Relaxed structures: BeS

In BeS, a fraction x of the Be atoms was replaced by Cu. Every composition used one cell of 8 atoms with 4 of these sites, and the atoms and the lattice relaxed.

BeS (F-43m), relaxed in r2SCAN (our DFT code):
{"group": "F-43m", "cell": {"a": 4.869}, "sites": [["Be", "4a", 0, 0, 0], ["S", "4c", 0.25, 0.25, 0.25]]}

BeS (F-43m), relaxed in GAM (VASP):
{"group": "F-43m", "cell": {"a": 4.918}, "sites": [["Be", "4a", 0, 0, 0], ["S", "4c", 0.25, 0.25, 0.25]]}

Be3CuS4 (P-43m), relaxed in PBEsol (our DFT code):
{"group": "P-43m", "cell": {"a": 4.918}, "sites": [["Be", "3c", 0, 0.5, 0.5], ["Cu", "1a", 0, 0, 0], ["S", "4e", 0.2602, 0.2602, 0.2602]]}

Be3CuS4 (P-43m), relaxed in GAM (VASP):
{"group": "P-43m", "cell": {"a": 5.022}, "sites": [["Be", "3c", 0, 0.5, 0.5], ["Cu", "1a", 0, 0, 0], ["S", "4e", 0.2619, 0.2619, 0.2619]]}

BeCuS2 (P-4m2), relaxed in r2SCAN (our DFT code):
{"group": "P-4m2", "cell": {"a": 3.445, "c": 5.314}, "sites": [["Be", "1c", 0.5, 0.5, 0.5], ["Cu", "1a", 0, 0, 0], ["S", "2g", 0, 0.5, 0.7271]]}

BeCuS2 (P-4m2), relaxed in GAM (VASP):
{"group": "P-4m2", "cell": {"a": 3.512, "c": 5.397}, "sites": [["Be", "1c", 0.5, 0.5, 0.5], ["Cu", "1a", 0, 0, 0], ["S", "2g", 0, 0.5, 0.7238]]}

BeCu3S4 (P-43m), relaxed in r2SCAN (our DFT code):
{"group": "P-43m", "cell": {"a": 5.092}, "sites": [["Be", "1b", 0.5, 0.5, 0.5], ["Cu", "3d", 0, 0, 0.5], ["S", "4e", 0.2633, 0.2633, 0.7367]]}

BeCu3S4 (P-43m), relaxed in PBEsol (our DFT code):
{"group": "P-43m", "cell": {"a": 5.051}, "sites": [["Be", "1b", 0.5, 0.5, 0.5], ["Cu", "3d", 0, 0, 0.5], ["S", "4e", 0.2629, 0.2629, 0.7371]]}

BeCu3S4 (P-43m), relaxed in GAM (VASP):
{"group": "P-43m", "cell": {"a": 5.2}, "sites": [["Be", "1b", 0.5, 0.5, 0.5], ["Cu", "3d", 0, 0, 0.5], ["S", "4e", 0.2649, 0.2649, 0.7351]]}

CuS (F-43m), relaxed in r2SCAN (our DFT code):
{"group": "F-43m", "cell": {"a": 5.165}, "sites": [["Cu", "4a", 0, 0, 0], ["S", "4c", 0.25, 0.25, 0.25]]}

CuS (F-43m), relaxed in GAM (VASP):
{"group": "F-43m", "cell": {"a": 5.289}, "sites": [["Cu", "4a", 0, 0, 0], ["S", "4c", 0.25, 0.25, 0.25]]}
